Relaxed structures: Pb3ZrTi2O9

In Pb3ZrTi2O9, every Ti atom was replaced by Nb, Ru, Sn or Hf. Each began in the structure of Pb3ZrTi2O9, and the atoms and the lattice relaxed within its symmetry.

Pb3ZrNb2O9 (Cmmm), unstable to distortion according to a learned potential, relaxed in PBEsol (VASP):
{"group": "Cmmm", "cell": {"a": 5.778, "b": 17.22, "c": 4.073}, "sites": [["Nb", "4j", 0, 0.1697, 0.5], ["O", "2b", 0, 0.5, 0], ["O", "4f", 0.25, 0.25, 0.5], ["O", "4i", 0, 0.1687, 0], ["O", "8q", 0.2459, 0.0864, 0.5], ["Pb", "2a", 0, 0, 0], ["Pb", "4i", 0, 0.3357, 0], ["Zr", "2c", 0, 0.5, 0.5]]}

Pb3ZrRu2O9 (Cmmm), spin-polarized, unstable to distortion according to a learned potential, relaxed in PBEsol (VASP):
{"group": "Cmmm", "cell": {"a": 5.651, "b": 16.936, "c": 4.018}, "sites": [["O", "2b", 0, 0.5, 0], ["O", "4f", 0.25, 0.25, 0.5], ["O", "4i", 0, 0.1706, 0], ["O", "8q", 0.2401, 0.0864, 0.5], ["Pb", "2a", 0, 0, 0], ["Pb", "4i", 0, 0.3268, 0], ["Ru", "4j", 0, 0.1686, 0.5], ["Zr", "2c", 0, 0.5, 0.5]]}

Pb3ZrHf2O9 (Cmmm), unstable to distortion according to a learned potential, relaxed in r2SCAN (our DFT code):
{"group": "Cmmm", "cell": {"a": 5.863, "b": 17.642, "c": 4.13}, "sites": [["Hf", "4j", 0, 0.1649, 0.5], ["O", "2b", 0, 0.5, 0], ["O", "4f", 0.25, 0.25, 0.5], ["O", "4i", 0, 0.1756, 0], ["O", "8q", 0.2437, 0.0829, 0.5], ["Pb", "2a", 0, 0, 0], ["Pb", "4i", 0, 0.3228, 0], ["Zr", "2c", 0, 0.5, 0.5]]}

Pb3ZrNb2O9 (Cmmm), held on the lattice of Pb3ZrTi2O9, relaxed in r2SCAN (our DFT code):
{"group": "Cmmm", "cell": {"a": 5.678, "b": 17.011, "c": 4.032}, "sites": [["Nb", "4j", 0, 0.1694, 0.5], ["O", "2b", 0, 0.5, 0], ["O", "4f", 0.25, 0.25, 0.5], ["O", "4i", 0, 0.1681, 0], ["O", "8q", 0.2464, 0.086, 0.5], ["Pb", "2a", 0, 0, 0], ["Pb", "4i", 0, 0.3354, 0], ["Zr", "2c", 0, 0.5, 0.5]]}

Pb3ZrNb2O9 (Cmmm), held on the lattice of Pb3ZrTi2O9, relaxed in PBEsol (VASP):
{"group": "Cmmm", "cell": {"a": 5.65, "b": 16.943, "c": 4.02}, "sites": [["Nb", "4j", 0, 0.1694, 0.5], ["O", "2b", 0, 0.5, 0], ["O", "4f", 0.25, 0.25, 0.5], ["O", "4i", 0, 0.1683, 0], ["O", "8q", 0.2461, 0.0862, 0.5], ["Pb", "2a", 0, 0, 0], ["Pb", "4i", 0, 0.3357, 0], ["Zr", "2c", 0, 0.5, 0.5]]}
